Computed properties of Pb2TiRuO6 (Pm)

Pb2TiRuO6 was derived from SrRuO3 (P21/m) by replacing Sr by Pb, then replacing 50% of the Ru by Ti in an ordered pattern.

We optimised the atoms and lattice with plane-wave HSE06+D3 in VASP, keeping the symmetry. For comparison we relaxed it with r2SCAN+D3(BJ) (our DFT code) and the machine-learned potential SevenNet-0+D3(BJ).

Computing times, on virtual CPUs of a shared AMD EPYC server
Method | k-points | One run
HSE06+D3 (VASP) | 3×5×3 | not given
r2SCAN+D3(BJ) (our DFT code) | 4×7×4 | 65 s on 1 CPU
r2SCAN (our DFT code) | 4×7×4 | 39 s on 1 CPU
SCAN+rVV10 (VASP) | 4×7×4 | not given
HSE12 (our DFT code) | 3×5×3 | 1.8 min on 1 CPU
SevenNet-0+D3(BJ) | n/a | under 1 s on 1 CPU
One run is the wall time to compute the 10-atom cell from scratch, at fixed geometry with those k-points, plus any analysis of its bands, orbitals and charges, which differs between methods. Semilocal runs correct the energies, forces and stresses of HSE06+D3 (VASP) and HSE12 (our DFT code) for a coarse k-mesh, and a single run's time leaves them out.

An atom moved by 1.2 Å as the cell relaxed, so its bonds may not be those that it was built with. Spin-orbit coupling is left out of the properties listed below, though the crystal holds Pb. HSE06+D3 (VASP): In tests on layered crystals, this functional mostly had a layer's own lattice within 1%, but put the layers 2 to 3% too far apart. The HSE06+D3 k-mesh is coarse, which can put its gap about 0.05 eV off. A review of the runs doubts the harmonic-mean electron mass, harmonic-mean hole mass and band gap from HSE12 (our DFT code), as the k-mesh, or the interpolation on it, may be too coarse. A review of the runs doubts the harmonic-mean electron mass, harmonic-mean hole mass and band gap from HSE12 (our DFT code), as the run may have ended in a false, metastable or unconverged electronic or spin state.

The crystal is monoclinic (Pm). Its primitive cell in extended XYZ format, in Å:
10
Lattice="6.7118 0 -0.6212 0 3.1329 0 -2.3009 0 6.7317" pbc="T T T"
O -0.798 2.35 5.057
O 5.175 0.783 0.993
O 1.654 2.35 5.664
O 2.632 0.783 0.512
O 3.34 2.35 2.573
O 1.153 0.783 3.519
Pb 0.989 2.35 1.876
Pb 3.478 0.783 4.237
Ti 4.116 2.35 0.842
Ru 0.314 0.783 5.28

Ti has 6 O at 1.90 to 2.18 Å; Ru has 6 O at 1.93 to 2.10 Å.

At 0 K, rVV10 in our DFT code finds it unstable, with imaginary vibration at the zone centre (down to 103i cm⁻¹).

Band gap (eV): HSE06+D3 gives 0.57, r2SCAN+D3(BJ) gives 0.22
Formation energy (eV/atom): r2SCAN+D3(BJ) gives −1.767, SevenNet-0+D3(BJ) gives −1.665
Volume per atom (Å³): HSE06+D3 gives 13.71, r2SCAN+D3(BJ) gives 13.64, SevenNet-0+D3(BJ) gives 13.71
Harmonic-mean electron mass (m_e): HSE06+D3 gives 1.463
Harmonic-mean hole mass (m_e): HSE06+D3 gives 1.09

The hybrid HSE12 in our DFT code disagrees on the harmonic-mean electron mass, giving 0.864 m_e.